Relaxed structures: HgZnTe2

The amount of Ga in HgZnTe2 was varied, by putting it in place of one Zn atom in cells of 36 and 16 atoms. In each cell the atoms and the lattice relaxed.

Ga substituting for Zn in HgZnTe2 (P3m1), 11.1% Ga, spin-polarized, relaxed in PBE (VASP):
{"group": "R3m", "cell": {"a": 13.664, "c": 22.368}, "sites": [["Ga", "3a", 0, 0, 0.2748], ["Hg", "9b", 0.1085, 0.5542, 0.1121], ["Hg", "9b", 0.1105, 0.5552, 0.7789], ["Hg", "9b", 0.1107, 0.2213, 0.7803], ["Te", "3a", 0, 0, 0.0647], ["Te", "3a", 0, 0, 0.3982], ["Te", "3a", 0, 0, 0.7304], ["Te", "9b", 0.1031, 0.5516, 0.9073], ["Te", "9b", 0.1107, 0.2214, 0.5736], ["Te", "9b", 0.1109, 0.2217, 0.9082], ["Te", "18c", 0.0009, 0.3334, 0.7305], ["Zn", "3a", 0, 0, 0.6104], ["Zn", "3a", 0, 0, 0.9443], ["Zn", "18c", 0.0033, 0.3338, 0.6105]]}

Ga substituting for Zn in HgZnTe2 (P3m1), 25% Ga, relaxed in PBE (VASP):
16
Lattice="-4.5865 0.0154 -7.4773 4.5865 0.0154 -7.4773 4.5865 -7.9145 0.0162" pbc="T T T"
Te 4.493 -5.215 -12.065
Te 2.293 -1.372 -12.07
Zn 2.293 -6.573 -11.19
Zn 0.016 -2.62 -11.218
Te 2.293 -6.573 -8.499
Te 6.88 -6.614 -8.483
Te 0.014 -2.602 -8.532
Te 4.572 -2.602 -8.532
Hg -0.016 -5.238 -7.472
Hg 4.602 -5.238 -7.472
Hg -2.293 -1.318 -7.467
Hg 2.293 -1.334 -7.354
Te 4.68 -5.231 -4.587
Te 2.293 -1.325 -4.503
Ga 2.293 -6.564 -3.8
Zn -0.016 -2.636 -3.741
